Ti3VAl2C2 (P-3m1)

The starting structure is that of Ti2AlC (P6_3/mmc), with 1/4 of the Ti replaced by V in one ordered arrangement.

We optimised the atoms and lattice with plane-wave r2SCAN in our DFT code, keeping the symmetry. For comparison we relaxed it with PBEsol (our DFT code), the machine-learned potential PET-MAD-S 1.6 and the hybrid HISS (our DFT code).

Computing times, on virtual CPUs of a shared AMD EPYC server
Method | k-points | One run
r2SCAN (our DFT code) | 13×13×1 | 35 s on 1 CPU
r2SCAN (VASP) | 13×13×1 | not given
PBEsol (our DFT code) | 13×13×1 | 25 s on 1 CPU
MS-B86bl (VASP) | 13×13×1 | not given
r2SCAN (our DFT code, second run) | 13×13×1 | 25 s on 1 CPU
HISS (our DFT code) | 12×12×1 | 53 s on 6 CPUs
HSE06 (our DFT code) | 12×12×1 | 58 s on 6 CPUs
PET-MAD-S 1.6 | n/a | under 1 s on 1 CPU
PBEsol+DMFT (w2dynamics) | 12×12×1 | not given
One run is the wall time to compute the 16-atom cell from scratch, at fixed geometry with those k-points, plus any analysis of its bands, orbitals and charges, which differs between methods. DMFT's k-points and times are for primitive cells, which can have fewer atoms, and one run covers its bands and all the iterations of its loop.

The formation energy's elemental references include diamond-cubic C. HISS tends to make a metal's bands too wide and its moments too large, so a GGA is often nearer to measurement. HISS is a doubly range-separated hybrid on PBE, with exact exchange only at middle range. The density of states is a broadened average over interpolated bands, and can be 20% or more from the value at the Fermi level itself.

The crystal is trigonal (P-3m1). Its primitive cell in fractional coordinates:
a, b, c = 3.007, 3.007, 27.15 Å; α, β, γ = 90°, 90°, 120°
C 0 0 0
C 0 0 0.2454
C 0 0 0.5
C 0 0 0.7546
Al 0.3333 0.6667 0.3731
Al 0.6667 0.3333 0.127
Al 0.3333 0.6667 0.873
Al 0.6667 0.3333 0.6269
Ti 0.3333 0.6667 0.0429
Ti 0.6667 0.3333 0.289
Ti 0.6667 0.3333 0.4572
Ti 0.3333 0.6667 0.5428
Ti 0.6667 0.3333 0.9571
Ti 0.3333 0.6667 0.711
V 0.3333 0.6667 0.2057
V 0.6667 0.3333 0.7943

Method | Formation energy (eV/atom) | Bulk modulus (GPa) | Density of states within 0.4 eV of E_F (states/eV per atom) | Shear modulus (GPa)
r2SCAN | −0.769 | n/a | 0.43 | n/a
PBEsol | −0.715 | 153 | 0.45 | 119
PET-MAD-S 1.6 | −0.769 | 137 | n/a | 118
HISS | n/a | n/a | 0.27 | n/a

At 0 K, PBEsol finds no imaginary vibration at the zone centre.